Relaxed structures: Ir3NiSi2

One point defect at a time was put into Ir3NiSi2: Ir-on-Si antisite; Ni vacancy; Ir vacancy (site 3 of 3). The perfect cell has 24 atoms. Its lattice was held, and the atoms relaxed.

Ir3NiSi2 (P-4m2), relaxed in r2SCAN+rVV10:
{"group": "P-4m2", "cell": {"a": 3.904, "c": 5.538}, "sites": [["Ir", "1b", 0.5, 0.5, 0], ["Ir", "1c", 0.5, 0.5, 0.5], ["Ir", "1d", 0, 0, 0.5], ["Ni", "1a", 0, 0, 0], ["Si", "2g", 0, 0.5, 0.2477]]}

A neutral Ir-on-Si antisite in Ir3NiSi2 (P-4m2), 24-atom cell, relaxed in r2SCAN:
{"group": "Imm2", "cell": {"a": 7.829, "b": 7.829, "c": 11.101}, "sites": [["Ir", "2b", 0, 0.5, 0.3695], ["Ir", "4c", 0.2457, 0, 0.0062], ["Ir", "4c", 0.2495, 0.5, 0.999], ["Ir", "4d", 0, 0.2367, 0.246], ["Ir", "4d", 0, 0.2431, 0.5034], ["Ir", "4d", 0, 0.2492, 0.9997], ["Ir", "4d", 0, 0.2515, 0.7504], ["Ni", "4c", 0.2394, 0, 0.7454], ["Ni", "4c", 0.2495, 0.5, 0.7496], ["Si", "2a", 0, 0, 0.3765], ["Si", "2a", 0, 0, 0.8749], ["Si", "2b", 0, 0.5, 0.8749], ["Si", "8e", 0.2496, 0.2477, 0.6262]]}

A neutral Ir-on-Si antisite in Ir3NiSi2 (P-4m2), 24-atom cell, relaxed in PBEsol:
{"group": "Imm2", "cell": {"a": 7.802, "b": 7.802, "c": 11.089}, "sites": [["Ir", "2a", 0, 0, 0.3696], ["Ir", "4c", 0.2457, 0.5, 0.0058], ["Ir", "4c", 0.2494, 0, 0.999], ["Ir", "4d", 0, 0.2486, 0.7504], ["Ir", "4d", 0, 0.2509, 0.9997], ["Ir", "4d", 0, 0.2567, 0.5034], ["Ir", "4d", 0, 0.2625, 0.2461], ["Ni", "4c", 0.2401, 0.5, 0.7456], ["Ni", "4c", 0.2498, 0, 0.7495], ["Si", "2a", 0, 0, 0.8741], ["Si", "2b", 0, 0.5, 0.3758], ["Si", "2b", 0, 0.5, 0.8741], ["Si", "8e", 0.2495, 0.2522, 0.6268]]}

A neutral Ir-on-Si antisite in Ir3NiSi2 (P-4m2), 24-atom cell, relaxed in r2SCAN+rVV10:
{"group": "Imm2", "cell": {"a": 7.808, "b": 7.808, "c": 11.076}, "sites": [["Ir", "2b", 0, 0.5, 0.3694], ["Ir", "4c", 0.2457, 0, 0.0061], ["Ir", "4c", 0.2495, 0.5, 0.999], ["Ir", "4d", 0, 0.2367, 0.246], ["Ir", "4d", 0, 0.2432, 0.5034], ["Ir", "4d", 0, 0.2492, 0.9997], ["Ir", "4d", 0, 0.2514, 0.7504], ["Ni", "4c", 0.2395, 0, 0.7455], ["Ni", "4c", 0.2495, 0.5, 0.7497], ["Si", "2a", 0, 0, 0.3764], ["Si", "2a", 0, 0, 0.8747], ["Si", "2b", 0, 0.5, 0.8746], ["Si", "8e", 0.2496, 0.2477, 0.6264]]}

A neutral Ni vacancy in Ir3NiSi2 (P-4m2), 24-atom cell, relaxed in r2SCAN:
{"group": "I-4m2", "cell": {"a": 7.829, "c": 11.101}, "sites": [["Ir", "2c", 0, 0.5, 0.25], ["Ir", "2d", 0, 0.5, 0.75], ["Ir", "4e", 0, 0, 0.2504], ["Ir", "8g", 0.2497, 0.2497, 0], ["Ir", "8h", 0.2497, 0.2503, 0.25], ["Ni", "2b", 0, 0, 0.5], ["Ni", "4f", 0, 0.5, 0.0001], ["Si", "8i", 0, 0.249, 0.1237], ["Si", "8i", 0, 0.2505, 0.624]]}

A neutral Ni vacancy in Ir3NiSi2 (P-4m2), 24-atom cell, relaxed in PBEsol:
{"group": "I-4m2", "cell": {"a": 7.802, "c": 11.089}, "sites": [["Ir", "2c", 0, 0.5, 0.25], ["Ir", "2d", 0, 0.5, 0.75], ["Ir", "4e", 0, 0, 0.2491], ["Ir", "8g", 0.2499, 0.2499, 0.5], ["Ir", "8h", 0.2496, 0.2504, 0.75], ["Ni", "2a", 0, 0, 0], ["Ni", "4f", 0, 0.5, 0.5003], ["Si", "8i", 0, 0.248, 0.6225], ["Si", "8i", 0, 0.2506, 0.1231]]}

A neutral Ni vacancy in Ir3NiSi2 (P-4m2), 24-atom cell, relaxed in r2SCAN+rVV10:
{"group": "I-4m2", "cell": {"a": 7.808, "c": 11.076}, "sites": [["Ir", "2c", 0, 0.5, 0.25], ["Ir", "2d", 0, 0.5, 0.75], ["Ir", "4e", 0, 0, 0.2506], ["Ir", "8g", 0.2497, 0.2497, 0], ["Ir", "8h", 0.2497, 0.2503, 0.25], ["Ni", "2b", 0, 0, 0.5], ["Ni", "4f", 0, 0.5, 0.0002], ["Si", "8i", 0, 0.2485, 0.1232], ["Si", "8i", 0, 0.2506, 0.6238]]}

A neutral Ir vacancy (site 3 of 3) in Ir3NiSi2 (P-4m2), 24-atom cell, relaxed in r2SCAN:
{"group": "I-4m2", "cell": {"a": 7.829, "c": 11.101}, "sites": [["Ir", "2b", 0, 0, 0.5], ["Ir", "4f", 0, 0.5, 0.5029], ["Ir", "8g", 0.2419, 0.2419, 0], ["Ir", "8h", 0.2485, 0.2515, 0.25], ["Ni", "2c", 0, 0.5, 0.25], ["Ni", "2d", 0, 0.5, 0.75], ["Ni", "4e", 0, 0, 0.2501], ["Si", "8i", 0, 0.2504, 0.8706], ["Si", "8i", 0, 0.2522, 0.3769]]}

A neutral Ir vacancy (site 3 of 3) in Ir3NiSi2 (P-4m2), 24-atom cell, relaxed in PBEsol:
{"group": "I-4m2", "cell": {"a": 7.802, "c": 11.089}, "sites": [["Ir", "2b", 0, 0, 0.5], ["Ir", "4f", 0, 0.5, 0.5037], ["Ir", "8g", 0.2421, 0.2421, 0], ["Ir", "8h", 0.2484, 0.2516, 0.25], ["Ni", "2c", 0, 0.5, 0.25], ["Ni", "2d", 0, 0.5, 0.75], ["Ni", "4e", 0, 0, 0.2513], ["Si", "8i", 0, 0.2483, 0.8705], ["Si", "8i", 0, 0.2525, 0.3766]]}

A neutral Ir vacancy (site 3 of 3) in Ir3NiSi2 (P-4m2), 24-atom cell, relaxed in r2SCAN+rVV10:
{"group": "I-4m2", "cell": {"a": 7.808, "c": 11.076}, "sites": [["Ir", "2b", 0, 0, 0.5], ["Ir", "4f", 0, 0.5, 0.5034], ["Ir", "8g", 0.2417, 0.2417, 0], ["Ir", "8h", 0.2485, 0.2515, 0.25], ["Ni", "2c", 0, 0.5, 0.25], ["Ni", "2d", 0, 0.5, 0.75], ["Ni", "4e", 0, 0, 0.2506], ["Si", "8i", 0, 0.2493, 0.8705], ["Si", "8i", 0, 0.2524, 0.3769]]}
